Relaxed structures: Al5PAs4

In Al5PAs4, one Al atom in 15 (site 1 of 5) was replaced by Zn, Ge or Sn. All runs used one cell of 30 atoms, in which the atoms and the lattice relaxed.

Al5PAs4 (Cm), relaxed in PBE (VASP):
{"group": "Cm", "cell": {"a": 6.965, "b": 4.022, "c": 16.572, "beta": 98.05}, "sites": [["Al", "2a", 0.0993, 0.5, 0.7976], ["Al", "2a", 0.1983, 0, 0.5951], ["Al", "2a", 0.3016, 0.5, 0.4048], ["Al", "2a", 0.4008, 0, 0.2024], ["Al", "2a", 0.4999, 0.5, 0], ["As", "2a", 0.0488, 0.5, 0.6466], ["As", "2a", 0.2513, 0.5, 0.2537], ["As", "2a", 0.3503, 0, 0.0513], ["As", "2a", 0.4498, 0.5, 0.8489], ["P", "2a", 0.1499, 0, 0.4496]]}

Zn substituting for Al (site 1 of 5) in Al5PAs4 (Cm), 1 in 15, relaxed in PBE (VASP):
30
Lattice="6.0232 -3.4775 -0.001 6.0254 3.4813 -0.0005 -2.0098 1.1604 16.4299" pbc="T T T"
Zn 0.003 -0.002 0.021
As -0.004 0.002 2.484
As 4.014 0.003 2.48
As 8.03 0.004 2.48
Al 1.992 -1.15 3.324
Al 6.023 -1.172 3.324
Al 4.029 2.329 3.325
As 2.009 -1.16 5.811
As 6.023 -1.152 5.811
As 4.011 2.319 5.812
Al 4.017 -2.319 6.65
Al 2.004 1.159 6.654
Al 6.024 1.166 6.654
P 4.015 -2.318 9.039
P 2.006 1.161 9.044
P 6.023 1.164 9.044
Al -0.002 0.001 9.778
Al 4.015 0 9.775
Al 8.033 0.004 9.774
As -0.007 0.004 12.256
As 4.016 -0.006 12.254
As 8.038 0.007 12.253
Al 2 -1.155 13.115
Al 6.032 -1.152 13.114
Al 4.017 2.311 13.114
As 2.011 -1.161 15.579
As 6.017 -1.16 15.577
As 4.015 2.328 15.578
Al 2.008 1.161 16.421
Al 6.024 1.162 16.42

Ge substituting for Al (site 1 of 5) in Al5PAs4 (Cm), 1 in 15, spin-polarized, relaxed in PBE (VASP):
30
Lattice="6.0524 -3.4944 0.0051 6.0469 3.4848 0.0025 -2.0071 1.1588 16.4606" pbc="T T T"
Al 4.029 0.004 0.023
Al 8.058 -0.006 0.026
As 0.013 -0.008 2.548
As 4.043 -0.01 2.501
As 8.077 -0.012 2.503
Al 2.035 -1.175 3.354
Al 6.06 -1.163 3.355
Al 4.032 2.312 3.352
As 2.023 -1.168 5.834
As 6.056 -1.167 5.833
As 4.033 2.318 5.83
Al 4.041 -2.333 6.669
Al 2.016 1.159 6.674
Al 6.051 1.159 6.677
P 4.044 -2.335 9.054
P 2.023 1.157 9.062
P 6.057 1.154 9.065
Al 0.004 -0.002 9.789
Al 4.039 -0.011 9.79
Al 8.076 -0.008 9.793
As -0.002 0.001 12.274
As 4.038 -0.013 12.278
As 8.077 -0.006 12.281
Al 2.012 -1.161 13.111
Al 6.062 -1.167 13.114
Al 4.036 2.313 13.111
As 1.955 -1.129 15.592
As 6.122 -1.139 15.595
As 4.042 2.247 15.593
Ge 4.036 -2.33 16.449

Sn substituting for Al (site 1 of 5) in Al5PAs4 (Cm), 1 in 15, relaxed in PBE (VASP):
30
Lattice="6.0712 -3.5052 0.0108 6.0735 3.5093 0.0054 -2.0017 1.1557 16.5314" pbc="T T T"
Al 4.044 0.005 0.033
Al 8.092 0.004 0.038
As 4.058 -0.007 2.522
As 8.108 -0.002 2.528
As 0.014 -0.008 2.693
Al 2.06 -1.189 3.41
Al 6.084 -1.144 3.41
Al 4.035 2.317 3.405
As 2.039 -1.177 5.887
As 6.082 -1.158 5.886
As 4.046 2.326 5.881
Al 4.063 -2.346 6.709
Al 2.026 1.163 6.719
Al 6.079 1.174 6.725
P 4.063 -2.346 9.092
P 2.033 1.162 9.108
P 6.084 1.168 9.114
Al 0.005 -0.003 9.824
Al 4.06 -0.014 9.819
Al 8.116 0.001 9.824
As -0.004 0.002 12.313
As 4.062 -0.026 12.31
As 8.127 0.005 12.316
Al 2.014 -1.163 13.131
Al 6.109 -1.16 13.137
Al 4.061 2.303 13.132
As 1.877 -1.084 15.61
As 6.26 -1.077 15.616
As 4.065 2.132 15.611
Sn 4.067 -2.348 16.525
